Relaxed structures: Cs2KInBr4

One point defect at a time was put into Cs2KInBr4: Cs-on-K antisite; K interstitial. The perfect cell has 32 atoms. Its lattice was held, and the atoms relaxed.

Cs2KInBr4 (P2/m), relaxed in PBEsol (GPAW):
{"group": "P2/m", "cell": {"a": 8.387, "b": 4.841, "c": 8.395, "beta": 109.35}, "sites": [["Br", "2m", 0.2417, 0, 0.7229], ["Br", "2n", 0.2587, 0.5, 0.2768], ["Cs", "1a", 0, 0, 0], ["Cs", "1e", 0.5, 0.5, 0], ["In", "1g", 0.5, 0, 0.5], ["K", "1f", 0, 0.5, 0.5]]}

A neutral Cs-on-K antisite in Cs2KInBr4 (P2/m), 32-atom cell, relaxed in PBEsol (GPAW):
{"group": "C2/m", "cell": {"a": 16.774, "b": 19.365, "c": 9.703, "beta": 125.29}, "sites": [["Br", "4i", 0.2416, 0, 0.7249], ["Br", "4i", 0.2491, 0, 0.2671], ["Br", "8j", 0.0095, 0.3679, 0.2651], ["Br", "8j", 0.01, 0.1233, 0.2818], ["Br", "8j", 0.2403, 0.2507, 0.7218], ["Cs", "2a", 0, 0, 0], ["Cs", "2b", 0, 0.5, 0], ["Cs", "2d", 0, 0.5, 0.5], ["Cs", "4g", 0, 0.2428, 0], ["Cs", "8j", 0.2495, 0.1256, 0.9977], ["In", "8j", 0.2487, 0.126, 0.5024], ["K", "2c", 0, 0, 0.5], ["K", "4h", 0, 0.2489, 0.5]]}

A neutral K interstitial in Cs2KInBr4 (P2/m), 32-atom cell, spin-polarized, relaxed in PBEsol (GPAW):
33
Lattice="5.5962 0 7.927 -8.3869 9.6823 -0.0095 -8.3869 -9.6823 -0.0095" pbc="T T T"
Cs -12.631 -2.415 0.058
Cs -4.244 2.415 0.068
Cs -4.055 -2.426 0.166
Cs -12.442 2.426 0.157
Br -7.224 2.118 1.949
Br -7.224 7.565 1.949
Br -10.925 -4.841 1.988
Br -6.995 -7.131 2.173
Br -6.995 -2.551 2.173
Br -11.189 -0.123 2.259
Br -2.803 0.123 2.268
Br -10.669 4.841 2.258
K -7.401 4.841 3.242
In -5.572 -4.841 3.859
K -9.669 -2.423 4.034
K -1.51 -2.198 4.036
In -5.653 -0.023 3.954
In 2.734 0.023 3.963
K -9.897 2.198 4.026
K -1.283 2.423 4.043
In -4.229 4.841 4.372
Br -4.334 -7.228 5.634
Br -4.334 -2.454 5.634
Br -8.121 -4.841 5.661
Br -8.34 0.043 5.832
Br 0.047 -0.043 5.842
Br -4.147 2.034 5.799
Br -4.147 7.649 5.799
Br 0.009 -4.841 6.057
Cs -2.671 4.841 7.635
Cs -2.816 -4.841 7.774
Cs -2.851 -9.363 7.91
Cs -2.851 -0.32 7.91
